Crystal record: Ca2Hg3Ge (R-3m)

The starting structure is that of Ca2Pd3Ge (R-3m), with Pd replaced by Hg.

How was it computed?
Quantum ESPRESSO relaxed the cell in PBE, with GBRV 1.5 ultrasoft PBE pseudopotentials, cutoffs of 40 Ry for the orbitals and 320 Ry for the density, and Gaussian smearing of 0.1 eV. A copy was also relaxed with the machine-learned potential PET-OMat-S and PBEsol (VASP).

Computing times, on virtual CPUs of a shared server
Method | k-points | One run
PBE (Quantum ESPRESSO) | 7×7×7 | 2.2 min on 2 CPUs
PBEsol (VASP) | 7×7×7 | not given
SCAN (VASP) | 7×7×7 | not given
PET-OMat-S | n/a | under 1 s on 1 CPU
One run is the wall time to compute the 6-atom cell from scratch, at fixed geometry with those k-points, plus any analysis of its bands, orbitals and charges, which differs between methods.

A machine-learned potential finds that this structure, once disturbed, distorts and gains at least 13 meV per atom. The density of states is a broadened average over interpolated bands, and can be 20% or more from the value at the Fermi level itself.

What does the calculation predict?
Property | PBE | PET-OMat-S | PBEsol
Formation energy (eV/atom) | −0.299 | −0.295 | −0.397
Volume per atom (Å³) | 25.27 | 25.27 | 23.72
Bulk modulus (GPa) | n/a | 49 | n/a
Density of states at E_F (states/eV per atom) | 0.47 | n/a | 0.44

It has no band gap in PBE. Local-orbital PBEsol in the program SIESTA disagrees on the formation energy, giving −0.525 eV/atom.

What is known of its stability?
At 0 K, local-orbital PBEsol in the program SIESTA finds no imaginary vibration at the zone centre, though PET-OMat-S finds a vibration that is very soft or unstable.

Where are the atoms?
The crystal is trigonal, R-3m (No. 166, hexagonal axes), with a = 5.888 Å, c = 15.150 Å. Its sites are Ca 6c (0, 0, 0.1259); Ge 3b (0, 0, 1/2); Hg 9e (0, 1/2, 0).